CaPt3B (P4mm)

CaPt3B was built from LaPt3B (P4mm) by replacing La by Ca.

The DFT code relaxed the cell in r2SCAN, with the DFT code's soft PAW datasets, plane waves to 500 eV, Gaussian smearing of 0.1 eV. A copy was also relaxed with PBEsol.

Computing times, on virtual CPUs of a shared Intel Xeon server
Method | k-points | One run
r2SCAN | 10×10×8 | 2.2 min on 1 CPU
PBEsol | 10×10×8 | 86 s on 1 CPU
r2SCAN+D3(BJ)-ATM | 10×10×8 | 74 s on 1 CPU
HSE06 | 8×8×7 | 1.8 min on 4 CPUs
One run is the wall time to compute the 5-atom cell from scratch, at fixed geometry with those k-points, plus any analysis of its bands, orbitals and charges, which differs between methods.

The plasma energy is the unscreened one, from the bands' slopes on the Fermi surface, which was sampled on a fine grid of its own, and not on the k-mesh. It is not the plasmon's energy, which is shifted by transitions between bands. Among metals that have been measured, Drude fits to optical data mostly come within 10% of such values for simple and noble metals. They are up to about 40% lower for transition metals and their compounds, and lower still for strongly correlated ones. The mean over directions is a root mean square. Spin-orbit coupling can matter with Pt: in tests on metals with 5d elements, it lowered the plasma energy by 5% typically and 17% at most. The resistivity is only the part that phonons cause in a perfect, ordered crystal, by the Boltzmann equation with harmonic phonons and no thermal expansion. In tests, half of 74 compounds measured 1.1 to 2 times r2SCAN's value, or 1.2 to 2.1 times PBEsol's, in part from their defects. A quarter measured more, carbides often several times as much, and a few about a third less than was computed. Spin-orbit coupling is left out, and can matter with Pt: in tests with Ta, W, Re, Ir and Pt, leaving it out put the resistivity 4 to 36% low. The mean over directions is the inverse of the mean conductivity, and is near a polycrystal's value.

Property | r2SCAN | PBEsol
Formation energy (eV/atom) | −0.777 | −0.696
Volume per atom (Å³) | 15.71 | 15.41
Resistivity from phonons at 300 K (mean over directions), in μΩ cm | 18.8 | 23.1
Drude plasma energy (mean over directions), in eV | 4.68 | 4.39

It has no band gap in r2SCAN. It has none in HSE06 either.

At 0 K, r2SCAN finds no imaginary vibration in a supercell of 90 atoms, though the machine-learned potential PET-OMAD-S finds it unstable, with imaginary vibration in a supercell of 40 atoms (down to 51i cm⁻¹).

The crystal is tetragonal (P4mm). Its primitive cell in extended XYZ format, in Å:
5
Lattice="3.9873 0 0 0 3.9873 0 0 0 4.9398" pbc="T T T"
B 1.994 1.994 3.448
Ca 0 0 0.004
Pt 1.994 1.994 0.544
Pt 1.994 0 2.539
Pt 0 1.994 2.539